Sc2GaAl2N5 (C2/m)

This crystal was built from Sc2InAl2N5 (C2/m; itself made from ScN by substitution) by replacing In by Ga.

How was it computed?
Structure relaxed by PBE in the program Quantum ESPRESSO. Also run on that structure: mBJ (VASP). Relaxed separately: the machine-learned potential PET-MAD-S 1.6+D3(BJ).

Computing times, on virtual CPUs of a shared server
Method | k-points | One run
PBE (Quantum ESPRESSO) | 9×9×9 | 2.5 min on 16 CPUs
mBJ (VASP) | 9×9×9 | not given
PET-MAD-S 1.6+D3(BJ) | n/a | under 1 s on 1 CPU
One run is the wall time to compute the 10-atom cell from scratch, at fixed geometry with those k-points, plus any analysis of its bands, orbitals and charges, which differs between methods.

What does the calculation predict?
Property | Method and value
Band gap (eV) | PBE gives 1.08, mBJ gives 2.01
Formation energy (eV/atom) | PBE gives −1.198, PET-MAD-S 1.6+D3(BJ) gives −1.546
Volume per atom (Å³) | PBE gives 9.98, PET-MAD-S 1.6+D3(BJ) gives 9.60
Bulk modulus (GPa) | PET-MAD-S 1.6+D3(BJ) gives 229
Harmonic-mean electron mass (m_e) | PBE gives 0.469, mBJ gives 0.588
Harmonic-mean hole mass (m_e) | PBE gives 0.48, mBJ gives 0.58

In PBE the gap is indirect; the valence edge is mainly N p; the conduction edge is mainly Sc d.

What is known of its stability?
At 0 K, PET-MAD-S 1.6+D3(BJ) finds no imaginary vibration in a supercell of 40 atoms.

Where are the atoms?
{"space_group": "C2/m (No. 12)", "abc_angstrom": [10.146, 3.059, 7.429], "angles": [90, 120.04, 90], "sites": [["N", "4i", 0.7023, 0, 0.2859], ["N", "4i", 0.8878, 0, 0.0929], ["N", "2d", 0, 0.5, 0.5], ["Al", "4i", 0.2955, 0, 0.1926], ["Sc", "4i", 0.0954, 0, 0.3908], ["Ga", "2b", 0, 0.5, 0]]}